Relaxed structures: CaRh2GaGe

Films of CaRh2GaGe with (100) faces were cut to different thicknesses. Each has the bulk's composition, and bare surfaces. Indices refer to the conventional cell of the ordered crystal (P4/nmm). The in-plane lattice was held at the bulk's, and all atoms relaxed.

CaRh2GaGe (P4/nmm), relaxed in PBEsol (GPAW):
{"group": "P4/nmm", "origin": 2, "cell": {"a": 4.148, "c": 10.24}, "sites": [["Ca", "2c", 0.25, 0.25, 0.7521], ["Ga", "2b", 0.25, 0.75, 0.5], ["Ge", "2c", 0.25, 0.25, 0.1268], ["Rh", "2a", 0.25, 0.75, 0], ["Rh", "2c", 0.25, 0.25, 0.3637]]}

The (100) surface of CaRh2GaGe (P4/nmm), 4.1 Å film, relaxed in r2SCAN (VASP):
10
Lattice="4.1703 0 0 0 10.2488 0 0 0 15.0738" pbc="T T F"
Ga 2.085 4.632 6.225
Ca 0 7.913 6.43
Ge 0 1.456 6.552
Rh 2.085 0.221 6.672
Rh 0 3.879 7.129
Rh 2.085 6.37 7.945
Rh 0 10.027 8.401
Ge 2.085 8.792 8.522
Ca 2.085 2.336 8.644
Ga 0 5.617 8.849

The (100) surface of CaRh2GaGe (P4/nmm), 4.1 Å film, relaxed in PBEsol (GPAW):
10
Lattice="4.1479 0 0 0 10.2403 0 0 0 15.0738" pbc="T T F"
Ga 2.074 4.538 6.223
Ca 0 7.941 6.415
Ge 0 1.488 6.556
Rh 2.074 0.232 6.687
Rh 0 3.886 7.191
Rh 2.074 6.354 7.883
Rh 0 10.008 8.387
Ge 2.074 8.752 8.518
Ca 2.074 2.299 8.659
Ga 0 5.703 8.851

The (100) surface of CaRh2GaGe (P4/nmm), 6.2 Å film, relaxed in r2SCAN (VASP):
15
Lattice="4.1703 0 0 0 10.2488 0 0 0 17.1476" pbc="T T F"
Ge 0 1.319 6.403
Rh 0 3.728 6.413
Ga 2.085 5.036 6.524
Rh 2.085 0.175 6.65
Ca 0 7.708 6.654
Rh 0 0.02 8.574
Ca 2.085 2.523 8.574
Ga 0 4.899 8.574
Rh 2.085 6.506 8.574
Ge 2.085 8.978 8.574
Rh 2.085 0.175 10.498
Ca 0 7.708 10.494
Ga 2.085 5.036 10.624
Ge 0 1.319 10.745
Rh 0 3.728 10.735

The (100) surface of CaRh2GaGe (P4/nmm), 6.2 Å film, relaxed in PBEsol (GPAW):
15
Lattice="4.1479 0 0 0 10.2403 0 0 0 17.1476" pbc="T T F"
Ge 0 1.324 6.41
Rh 0 3.724 6.422
Ga 2.074 5.031 6.519
Rh 2.074 0.165 6.659
Ca 0 7.714 6.674
Rh 0 0.019 8.574
Ca 2.074 2.521 8.574
Ga 0 4.899 8.574
Rh 2.074 6.498 8.574
Ge 2.074 8.956 8.574
Rh 2.074 0.165 10.488
Ca 0 7.714 10.473
Ga 2.074 5.031 10.628
Ge 0 1.324 10.738
Rh 0 3.724 10.726

The (100) surface of CaRh2GaGe (P4/nmm), 8.3 Å film, relaxed in r2SCAN (VASP):
20
Lattice="4.1703 0 0 0 10.2488 0 0 0 19.2215" pbc="T T F"
Ga 2.085 5.004 6.438
Ge 0 1.321 6.453
Rh 0 3.728 6.481
Ca 0 7.789 6.592
Rh 2.085 0.159 6.66
Rh 2.085 6.491 8.458
Rh 0 -0.001 8.589
Ca 2.085 2.571 8.573
Ga 0 5.036 8.569
Ge 2.085 8.945 8.569
Rh 2.085 0.001 10.632
Ca 0 7.678 10.649
Ge 0 1.304 10.653
Ga 2.085 5.213 10.653
Rh 0 3.758 10.763
Ca 2.085 2.46 12.63
Rh 0 10.089 12.561
Rh 2.085 6.521 12.741
Ga 0 5.245 12.784
Ge 2.085 8.928 12.769

The (100) surface of CaRh2GaGe (P4/nmm), 8.3 Å film, relaxed in PBEsol (GPAW):
20
Lattice="4.1479 0 0 0 10.2403 0 0 0 19.2215" pbc="T T F"
Ga 2.074 4.975 6.431
Ge 0 1.297 6.46
Rh 0 3.697 6.486
Ca 0 7.788 6.616
Rh 2.074 0.118 6.673
Rh 2.074 6.47 8.456
Ca 2.074 2.558 8.567
Ga 0 5.015 8.562
Ge 2.074 8.912 8.593
Rh 0 10.227 8.596
Rh 2.074 0.013 10.625
Ge 0 1.329 10.628
Ga 2.074 5.225 10.66
Ca 0 7.683 10.654
Rh 0 3.77 10.766
Rh 0 10.122 12.548
Ca 2.074 2.452 12.605
Rh 2.074 6.543 12.735
Ga 0 5.265 12.791
Ge 2.074 8.944 12.762
